Relaxed structures: Pb4SnS3Se2

Biaxial strain was applied to Pb4SnS3Se2 in the (100) plane. Positive strain is tensile. Indices refer to the conventional cell of the ordered crystal (Imm2). The atoms and the rest of the lattice relaxed, so that the only stress is the imposed one.

Pb4SnS3Se2 (Imm2), relaxed in r2SCAN+SOC (our DFT code):
{"group": "Imm2", "cell": {"a": 4.226, "b": 6.03, "c": 21.646}, "sites": [["Pb", "2a", 0, 0, 0.0062], ["Pb", "2a", 0, 0, 0.199], ["Pb", "2a", 0, 0, 0.4046], ["Pb", "2a", 0, 0, 0.8067], ["S", "2b", 0, 0.5, 0.1909], ["S", "2b", 0, 0.5, 0.3949], ["S", "2b", 0, 0.5, 0.5956], ["Se", "2b", 0, 0.5, 0.7944], ["Se", "2b", 0, 0.5, 0.9993], ["Sn", "2a", 0, 0, 0.6083]]}

Pb4SnS3Se2 (Imm2), relaxed in SCAN+rVV10 (VASP):
{"group": "Imm2", "cell": {"a": 4.218, "b": 5.996, "c": 21.421}, "sites": [["Pb", "2a", 0, 0, 0.1907], ["Pb", "2a", 0, 0, 0.3976], ["Pb", "2a", 0, 0, 0.7951], ["Pb", "2a", 0, 0, 0.9945], ["S", "2b", 0, 0.5, 0.2038], ["S", "2b", 0, 0.5, 0.4036], ["S", "2b", 0, 0.5, 0.6012], ["Se", "2b", 0, 0.5, 0.0096], ["Se", "2b", 0, 0.5, 0.8024], ["Sn", "2a", 0, 0, 0.6014]]}

Pb4SnS3Se2 (Imm2), relaxed in HSE12s+SOC (our DFT code) (doubtful: the cells may differ in a second way, such as a distortion that only some of them made, so their differences needn't come from the stated change):
{"group": "Imm2", "cell": {"a": 4.233, "b": 6.007, "c": 21.209}, "sites": [["Pb", "2a", 0, 0, 0.1945], ["Pb", "2a", 0, 0, 0.4013], ["Pb", "2a", 0, 0, 0.8003], ["Pb", "2a", 0, 0, 0.9991], ["S", "2b", 0, 0.5, 0.1973], ["S", "2b", 0, 0.5, 0.3988], ["S", "2b", 0, 0.5, 0.5988], ["Se", "2b", 0, 0.5, 0.0054], ["Se", "2b", 0, 0.5, 0.7992], ["Sn", "2a", 0, 0, 0.6053]]}

Pb4SnS3Se2 (Imm2), relaxed in rev-vdW-DF2 (CP2K):
{"group": "Imm2", "cell": {"a": 4.312, "b": 6.115, "c": 21.586}, "sites": [["Pb", "2a", 0, 0, 0.1943], ["Pb", "2a", 0, 0, 0.4009], ["Pb", "2a", 0, 0, 0.7998], ["Pb", "2a", 0, 0, 0.9989], ["S", "2b", 0, 0.5, 0.199], ["S", "2b", 0, 0.5, 0.3995], ["S", "2b", 0, 0.5, 0.5986], ["Se", "2b", 0, 0.5, 0.0051], ["Se", "2b", 0, 0.5, 0.799], ["Sn", "2a", 0, 0, 0.6048]]}

Pb4SnS3Se2 (Imm2), -1% biaxial strain in the (100) plane, relaxed in r2SCAN (our DFT code):
{"group": "Imm2", "cell": {"a": 4.288, "b": 5.977, "c": 21.104}, "sites": [["Pb", "2a", 0, 0, 0.1942], ["Pb", "2a", 0, 0, 0.4011], ["Pb", "2a", 0, 0, 0.7995], ["Pb", "2a", 0, 0, 0.9987], ["S", "2b", 0, 0.5, 0.1986], ["S", "2b", 0, 0.5, 0.3994], ["S", "2b", 0, 0.5, 0.5987], ["Se", "2b", 0, 0.5, 0.0057], ["Se", "2b", 0, 0.5, 0.7992], ["Sn", "2a", 0, 0, 0.6049]]}

Pb4SnS3Se2 (Imm2), -1% biaxial strain in the (100) plane, relaxed in PBEsol (our DFT code):
{"group": "Imm2", "cell": {"a": 4.237, "b": 5.905, "c": 20.845}, "sites": [["Pb", "2a", 0, 0, 0.1943], ["Pb", "2a", 0, 0, 0.4014], ["Pb", "2a", 0, 0, 0.7996], ["Pb", "2a", 0, 0, 0.9986], ["S", "2b", 0, 0.5, 0.1986], ["S", "2b", 0, 0.5, 0.3991], ["S", "2b", 0, 0.5, 0.5983], ["Se", "2b", 0, 0.5, 0.0059], ["Se", "2b", 0, 0.5, 0.7989], ["Sn", "2a", 0, 0, 0.6053]]}

Pb4SnS3Se2 (Imm2), -1% biaxial strain in the (100) plane, relaxed in LDA (VASP):
{"group": "Imm2", "cell": {"a": 4.203, "b": 5.856, "c": 20.67}, "sites": [["Pb", "2a", 0, 0, 0.1944], ["Pb", "2a", 0, 0, 0.4016], ["Pb", "2a", 0, 0, 0.7995], ["Pb", "2a", 0, 0, 0.9985], ["S", "2b", 0, 0.5, 0.1987], ["S", "2b", 0, 0.5, 0.399], ["S", "2b", 0, 0.5, 0.5981], ["Se", "2b", 0, 0.5, 0.006], ["Se", "2b", 0, 0.5, 0.7989], ["Sn", "2a", 0, 0, 0.6053]]}

Pb4SnS3Se2 (Imm2), -1% biaxial strain in the (100) plane, relaxed in HSE06 (our DFT code):
{"group": "Imm2", "cell": {"a": 4.283, "b": 5.973, "c": 21.089}, "sites": [["Pb", "2a", 0, 0, 0.1941], ["Pb", "2a", 0, 0, 0.401], ["Pb", "2a", 0, 0, 0.7995], ["Pb", "2a", 0, 0, 0.9987], ["S", "2b", 0, 0.5, 0.1988], ["S", "2b", 0, 0.5, 0.3995], ["S", "2b", 0, 0.5, 0.5988], ["Se", "2b", 0, 0.5, 0.0056], ["Se", "2b", 0, 0.5, 0.7992], ["Sn", "2a", 0, 0, 0.6049]]}

Pb4SnS3Se2 (Imm2), -1% biaxial strain in the (100) plane, relaxed in HSE12s+SOC (our DFT code):
{"group": "Imm2", "cell": {"a": 4.245, "b": 5.951, "c": 21.337}, "sites": [["Pb", "2a", 0, 0, 0.1909], ["Pb", "2a", 0, 0, 0.398], ["Pb", "2a", 0, 0, 0.7943], ["Pb", "2a", 0, 0, 0.9937], ["S", "2b", 0, 0.5, 0.2026], ["S", "2b", 0, 0.5, 0.4031], ["S", "2b", 0, 0.5, 0.6024], ["Se", "2b", 0, 0.5, 0.0101], ["Se", "2b", 0, 0.5, 0.8031], ["Sn", "2a", 0, 0, 0.6018]]}

Pb4SnS3Se2 (Imm2), -1% biaxial strain in the (100) plane, relaxed in rev-vdW-DF2 (CP2K):
{"group": "Imm2", "cell": {"a": 4.343, "b": 6.054, "c": 21.374}, "sites": [["Pb", "2a", 0, 0, 0.1943], ["Pb", "2a", 0, 0, 0.401], ["Pb", "2a", 0, 0, 0.7996], ["Pb", "2a", 0, 0, 0.9987], ["S", "2b", 0, 0.5, 0.1992], ["S", "2b", 0, 0.5, 0.3995], ["S", "2b", 0, 0.5, 0.5985], ["Se", "2b", 0, 0.5, 0.0054], ["Se", "2b", 0, 0.5, 0.799], ["Sn", "2a", 0, 0, 0.6048]]}

Pb4SnS3Se2 (Imm2), -2% biaxial strain in the (100) plane, relaxed in r2SCAN (our DFT code):
{"group": "Imm2", "cell": {"a": 4.321, "b": 5.917, "c": 20.891}, "sites": [["Pb", "2a", 0, 0, 0.1941], ["Pb", "2a", 0, 0, 0.4012], ["Pb", "2a", 0, 0, 0.7993], ["Pb", "2a", 0, 0, 0.9984], ["S", "2b", 0, 0.5, 0.1989], ["S", "2b", 0, 0.5, 0.3993], ["S", "2b", 0, 0.5, 0.5986], ["Se", "2b", 0, 0.5, 0.0061], ["Se", "2b", 0, 0.5, 0.7992], ["Sn", "2a", 0, 0, 0.6049]]}

Pb4SnS3Se2 (Imm2), -2% biaxial strain in the (100) plane, relaxed in PBEsol (our DFT code):
{"group": "Imm2", "cell": {"a": 4.27, "b": 5.845, "c": 20.634}, "sites": [["Pb", "2a", 0, 0, 0.1942], ["Pb", "2a", 0, 0, 0.4016], ["Pb", "2a", 0, 0, 0.7994], ["Pb", "2a", 0, 0, 0.9983], ["S", "2b", 0, 0.5, 0.1989], ["S", "2b", 0, 0.5, 0.399], ["S", "2b", 0, 0.5, 0.5981], ["Se", "2b", 0, 0.5, 0.0063], ["Se", "2b", 0, 0.5, 0.799], ["Sn", "2a", 0, 0, 0.6053]]}

Pb4SnS3Se2 (Imm2), -2% biaxial strain in the (100) plane, relaxed in LDA (VASP):
{"group": "Imm2", "cell": {"a": 4.237, "b": 5.797, "c": 20.461}, "sites": [["Pb", "2a", 0, 0, 0.1944], ["Pb", "2a", 0, 0, 0.4017], ["Pb", "2a", 0, 0, 0.7993], ["Pb", "2a", 0, 0, 0.9982], ["S", "2b", 0, 0.5, 0.1989], ["S", "2b", 0, 0.5, 0.3989], ["S", "2b", 0, 0.5, 0.5979], ["Se", "2b", 0, 0.5, 0.0064], ["Se", "2b", 0, 0.5, 0.799], ["Sn", "2a", 0, 0, 0.6054]]}

Pb4SnS3Se2 (Imm2), -2% biaxial strain in the (100) plane, relaxed in HSE06 (our DFT code):
{"group": "Imm2", "cell": {"a": 4.316, "b": 5.912, "c": 20.876}, "sites": [["Pb", "2a", 0, 0, 0.1941], ["Pb", "2a", 0, 0, 0.401], ["Pb", "2a", 0, 0, 0.7993], ["Pb", "2a", 0, 0, 0.9984], ["S", "2b", 0, 0.5, 0.199], ["S", "2b", 0, 0.5, 0.3995], ["S", "2b", 0, 0.5, 0.5987], ["Se", "2b", 0, 0.5, 0.0059], ["Se", "2b", 0, 0.5, 0.7993], ["Sn", "2a", 0, 0, 0.6048]]}

Pb4SnS3Se2 (Imm2), -2% biaxial strain in the (100) plane, relaxed in HSE12s+SOC (our DFT code):
{"group": "Imm2", "cell": {"a": 4.264, "b": 5.891, "c": 21.121}, "sites": [["Pb", "2a", 0, 0, 0.1922], ["Pb", "2a", 0, 0, 0.3993], ["Pb", "2a", 0, 0, 0.7962], ["Pb", "2a", 0, 0, 0.9952], ["S", "2b", 0, 0.5, 0.2008], ["S", "2b", 0, 0.5, 0.4013], ["S", "2b", 0, 0.5, 0.601], ["Se", "2b", 0, 0.5, 0.0089], ["Se", "2b", 0, 0.5, 0.802], ["Sn", "2a", 0, 0, 0.6031]]}

Pb4SnS3Se2 (Imm2), -2% biaxial strain in the (100) plane, relaxed in rev-vdW-DF2 (CP2K):
{"group": "Imm2", "cell": {"a": 4.375, "b": 5.993, "c": 21.158}, "sites": [["Pb", "2a", 0, 0, 0.1943], ["Pb", "2a", 0, 0, 0.401], ["Pb", "2a", 0, 0, 0.7995], ["Pb", "2a", 0, 0, 0.9985], ["S", "2b", 0, 0.5, 0.1995], ["S", "2b", 0, 0.5, 0.3995], ["S", "2b", 0, 0.5, 0.5984], ["Se", "2b", 0, 0.5, 0.0057], ["Se", "2b", 0, 0.5, 0.799], ["Sn", "2a", 0, 0, 0.6048]]}

Pb4SnS3Se2 (Imm2), -3% biaxial strain in the (100) plane, relaxed in r2SCAN (our DFT code):
{"group": "Imm2", "cell": {"a": 4.356, "b": 5.857, "c": 20.678}, "sites": [["Pb", "2a", 0, 0, 0.1941], ["Pb", "2a", 0, 0, 0.4013], ["Pb", "2a", 0, 0, 0.7991], ["Pb", "2a", 0, 0, 0.998], ["S", "2b", 0, 0.5, 0.1992], ["S", "2b", 0, 0.5, 0.3992], ["S", "2b", 0, 0.5, 0.5984], ["Se", "2b", 0, 0.5, 0.0065], ["Se", "2b", 0, 0.5, 0.7993], ["Sn", "2a", 0, 0, 0.6049]]}

Pb4SnS3Se2 (Imm2), -3% biaxial strain in the (100) plane, relaxed in PBEsol (our DFT code):
{"group": "Imm2", "cell": {"a": 4.303, "b": 5.785, "c": 20.424}, "sites": [["Pb", "2a", 0, 0, 0.1941], ["Pb", "2a", 0, 0, 0.4017], ["Pb", "2a", 0, 0, 0.7992], ["Pb", "2a", 0, 0, 0.9979], ["S", "2b", 0, 0.5, 0.1991], ["S", "2b", 0, 0.5, 0.3988], ["S", "2b", 0, 0.5, 0.5979], ["Se", "2b", 0, 0.5, 0.0067], ["Se", "2b", 0, 0.5, 0.7991], ["Sn", "2a", 0, 0, 0.6055]]}

Pb4SnS3Se2 (Imm2), -3% biaxial strain in the (100) plane, relaxed in LDA (VASP):
{"group": "Imm2", "cell": {"a": 4.272, "b": 5.738, "c": 20.252}, "sites": [["Pb", "2a", 0, 0, 0.1942], ["Pb", "2a", 0, 0, 0.4019], ["Pb", "2a", 0, 0, 0.7991], ["Pb", "2a", 0, 0, 0.9978], ["S", "2b", 0, 0.5, 0.1992], ["S", "2b", 0, 0.5, 0.3987], ["S", "2b", 0, 0.5, 0.5977], ["Se", "2b", 0, 0.5, 0.0069], ["Se", "2b", 0, 0.5, 0.7991], ["Sn", "2a", 0, 0, 0.6055]]}

Pb4SnS3Se2 (Imm2), -3% biaxial strain in the (100) plane, relaxed in r2SCAN+SOC (our DFT code):
{"group": "Imm2", "cell": {"a": 4.346, "b": 5.843, "c": 20.647}, "sites": [["Pb", "2a", 0, 0, 0.1942], ["Pb", "2a", 0, 0, 0.4013], ["Pb", "2a", 0, 0, 0.799], ["Pb", "2a", 0, 0, 0.9977], ["S", "2b", 0, 0.5, 0.1986], ["S", "2b", 0, 0.5, 0.3991], ["S", "2b", 0, 0.5, 0.5986], ["Se", "2b", 0, 0.5, 0.0069], ["Se", "2b", 0, 0.5, 0.7996], ["Sn", "2a", 0, 0, 0.605]]}

Pb4SnS3Se2 (Imm2), -3% biaxial strain in the (100) plane, relaxed in SCAN+rVV10 (VASP):
{"group": "Imm2", "cell": {"a": 4.307, "b": 5.816, "c": 20.777}, "sites": [["Pb", "2a", 0, 0, 0.1926], ["Pb", "2a", 0, 0, 0.3995], ["Pb", "2a", 0, 0, 0.7973], ["Pb", "2a", 0, 0, 0.9959], ["S", "2b", 0, 0.5, 0.2019], ["S", "2b", 0, 0.5, 0.4009], ["S", "2b", 0, 0.5, 0.5994], ["Se", "2b", 0, 0.5, 0.0083], ["Se", "2b", 0, 0.5, 0.8007], ["Sn", "2a", 0, 0, 0.6036]]}

Pb4SnS3Se2 (Imm2), -3% biaxial strain in the (100) plane, relaxed in HSE06 (our DFT code):
{"group": "Imm2", "cell": {"a": 4.346, "b": 5.852, "c": 20.663}, "sites": [["Pb", "2a", 0, 0, 0.1936], ["Pb", "2a", 0, 0, 0.4008], ["Pb", "2a", 0, 0, 0.7989], ["Pb", "2a", 0, 0, 0.9976], ["S", "2b", 0, 0.5, 0.2], ["S", "2b", 0, 0.5, 0.3998], ["S", "2b", 0, 0.5, 0.5985], ["Se", "2b", 0, 0.5, 0.0065], ["Se", "2b", 0, 0.5, 0.7994], ["Sn", "2a", 0, 0, 0.6047]]}

Pb4SnS3Se2 (Imm2), -3% biaxial strain in the (100) plane, relaxed in HSE12s+SOC (our DFT code):
{"group": "Imm2", "cell": {"a": 4.29, "b": 5.831, "c": 20.906}, "sites": [["Pb", "2a", 0, 0, 0.1942], ["Pb", "2a", 0, 0, 0.4011], ["Pb", "2a", 0, 0, 0.799], ["Pb", "2a", 0, 0, 0.9979], ["S", "2b", 0, 0.5, 0.1982], ["S", "2b", 0, 0.5, 0.399], ["S", "2b", 0, 0.5, 0.599], ["Se", "2b", 0, 0.5, 0.0068], ["Se", "2b", 0, 0.5, 0.8], ["Sn", "2a", 0, 0, 0.6047]]}

Pb4SnS3Se2 (Imm2), -3% biaxial strain in the (100) plane, relaxed in rev-vdW-DF2 (CP2K):
{"group": "Imm2", "cell": {"a": 4.409, "b": 5.932, "c": 20.942}, "sites": [["Pb", "2a", 0, 0, 0.1942], ["Pb", "2a", 0, 0, 0.4011], ["Pb", "2a", 0, 0, 0.7993], ["Pb", "2a", 0, 0, 0.9982], ["S", "2b", 0, 0.5, 0.1998], ["S", "2b", 0, 0.5, 0.3994], ["S", "2b", 0, 0.5, 0.5982], ["Se", "2b", 0, 0.5, 0.006], ["Se", "2b", 0, 0.5, 0.7991], ["Sn", "2a", 0, 0, 0.6048]]}

Pb4SnS3Se2 (Imm2), -3% biaxial strain in the (100) plane, other dimensions held, relaxed in r2SCAN (our DFT code):
{"group": "Imm2", "cell": {"a": 4.256, "b": 5.857, "c": 20.678}, "sites": [["Pb", "2a", 0, 0, 0.1942], ["Pb", "2a", 0, 0, 0.4015], ["Pb", "2a", 0, 0, 0.7993], ["Pb", "2a", 0, 0, 0.9983], ["S", "2b", 0, 0.5, 0.1989], ["S", "2b", 0, 0.5, 0.399], ["S", "2b", 0, 0.5, 0.5981], ["Se", "2b", 0, 0.5, 0.0063], ["Se", "2b", 0, 0.5, 0.7991], ["Sn", "2a", 0, 0, 0.6052]]}

Pb4SnS3Se2 (Imm2), -3% biaxial strain in the (100) plane, other dimensions held, relaxed in PBEsol (our DFT code):
{"group": "Imm2", "cell": {"a": 4.205, "b": 5.785, "c": 20.424}, "sites": [["Pb", "2a", 0, 0, 0.1942], ["Pb", "2a", 0, 0, 0.4018], ["Pb", "2a", 0, 0, 0.7993], ["Pb", "2a", 0, 0, 0.998], ["S", "2b", 0, 0.5, 0.199], ["S", "2b", 0, 0.5, 0.3988], ["S", "2b", 0, 0.5, 0.5977], ["Se", "2b", 0, 0.5, 0.0066], ["Se", "2b", 0, 0.5, 0.799], ["Sn", "2a", 0, 0, 0.6056]]}

Pb4SnS3Se2 (Imm2), -3% biaxial strain in the (100) plane, other dimensions held, relaxed in LDA (VASP):
{"group": "Imm2", "cell": {"a": 4.17, "b": 5.738, "c": 20.252}, "sites": [["Pb", "2a", 0, 0, 0.1944], ["Pb", "2a", 0, 0, 0.402], ["Pb", "2a", 0, 0, 0.7992], ["Pb", "2a", 0, 0, 0.9979], ["S", "2b", 0, 0.5, 0.1989], ["S", "2b", 0, 0.5, 0.3986], ["S", "2b", 0, 0.5, 0.5975], ["Se", "2b", 0, 0.5, 0.0068], ["Se", "2b", 0, 0.5, 0.799], ["Sn", "2a", 0, 0, 0.6056]]}

Pb4SnS3Se2 (Imm2), -3% biaxial strain in the (100) plane, other dimensions held, relaxed in HSE06 (our DFT code):
{"group": "Imm2", "cell": {"a": 4.252, "b": 5.852, "c": 20.663}, "sites": [["Pb", "2a", 0, 0, 0.1941], ["Pb", "2a", 0, 0, 0.4013], ["Pb", "2a", 0, 0, 0.7994], ["Pb", "2a", 0, 0, 0.9983], ["S", "2b", 0, 0.5, 0.1993], ["S", "2b", 0, 0.5, 0.3993], ["S", "2b", 0, 0.5, 0.5981], ["Se", "2b", 0, 0.5, 0.0061], ["Se", "2b", 0, 0.5, 0.799], ["Sn", "2a", 0, 0, 0.6052]]}

Pb4SnS3Se2 (Imm2), -3% biaxial strain in the (100) plane, other dimensions held, relaxed in HSE12s+SOC (our DFT code):
{"group": "Imm2", "cell": {"a": 4.22, "b": 5.831, "c": 20.906}, "sites": [["Pb", "2a", 0, 0, 0.1946], ["Pb", "2a", 0, 0, 0.4014], ["Pb", "2a", 0, 0, 0.7992], ["Pb", "2a", 0, 0, 0.9982], ["S", "2b", 0, 0.5, 0.1978], ["S", "2b", 0, 0.5, 0.3986], ["S", "2b", 0, 0.5, 0.5988], ["Se", "2b", 0, 0.5, 0.0066], ["Se", "2b", 0, 0.5, 0.7999], ["Sn", "2a", 0, 0, 0.6049]]}

Pb4SnS3Se2 (Imm2), -3% biaxial strain in the (100) plane, other dimensions held, relaxed in rev-vdW-DF2 (CP2K):
{"group": "Imm2", "cell": {"a": 4.311, "b": 5.932, "c": 20.942}, "sites": [["Pb", "2a", 0, 0, 0.1944], ["Pb", "2a", 0, 0, 0.4013], ["Pb", "2a", 0, 0, 0.7995], ["Pb", "2a", 0, 0, 0.9985], ["S", "2b", 0, 0.5, 0.1994], ["S", "2b", 0, 0.5, 0.3992], ["S", "2b", 0, 0.5, 0.598], ["Se", "2b", 0, 0.5, 0.0058], ["Se", "2b", 0, 0.5, 0.7989], ["Sn", "2a", 0, 0, 0.605]]}
